Computed properties of Sr2Ga2Bi (Cmmm)

Sr2Ga2Bi was modelled from Sr2Sn2Bi (Cmmm) by replacing Sn by Ga.

Method
We optimised the atoms and lattice with plane-wave r2SCAN in our DFT code, keeping the symmetry. We then ran the hybrid HSE06 (our DFT code) on the result. For comparison we relaxed it with PBEsol (our DFT code) and the machine-learned potential MACE-MPA-0.

Computing times, on virtual CPUs of a shared Intel Xeon server
Method | k-points | One run
r2SCAN (our DFT code) | 8×8×8 | 94 s on 2 CPUs
r2SCAN (VASP) | 8×8×8 | not given
PBEsol (our DFT code) | 8×8×8 | 96 s on 1 CPU
mBEEF (VASP) | 8×8×8 | not given
HSE06 (our DFT code) | 7×7×7 | 1.9 min on 6 CPUs
MACE-MPA-0 | n/a | under 1 s on 1 CPU
One run is the wall time to compute the 5-atom cell from scratch, at fixed geometry with those k-points, plus any analysis of its bands, orbitals and charges, which differs between methods.

HSE06 tends to make a metal's bands too wide and its moments too large, so a GGA is often nearer to measurement. The density of states is a broadened average over interpolated bands, and can be 20% or more from the value at the Fermi level itself.

Structure
data_Sr2Ga2Bi
_symmetry_space_group_name_H-M 'Cmmm'
_symmetry_Int_Tables_number 65
_cell_length_a 4.311
_cell_length_b 14.918
_cell_length_c 4.578
_cell_angle_alpha 90
_cell_angle_beta 90
_cell_angle_gamma 90
loop_
_atom_site_label
_atom_site_fract_x
_atom_site_fract_y
_atom_site_fract_z
Sr1 0 0.1229 0
Ga1 0 0.2902 0.5
Bi1 0 0.5 0.5

Properties
Property | r2SCAN | HSE06 | PBEsol | MACE-MPA-0
Formation energy (eV/atom) | −0.659 | n/a | −0.580 | −0.565
Volume per atom (Å³) | 29.44 | n/a | 28.43 | 30.06
Bulk modulus (GPa) | n/a | n/a | 38 | 32
Density of states at E_F (states/eV per atom) | 0.50 | 0.43 | 0.58 | n/a
Shear modulus (GPa) | n/a | n/a | 20 | 17
Debye temperature from elasticity (K) | n/a | n/a | 196 | 182
Highest phonon at Γ (cm⁻¹) | n/a | n/a | 232 | 216

It has no band gap in r2SCAN, and the states at the Fermi level are mainly Ga p and Bi p. It has none in HSE06 either.

Stability
At 0 K, PBEsol finds no imaginary vibration at the zone centre.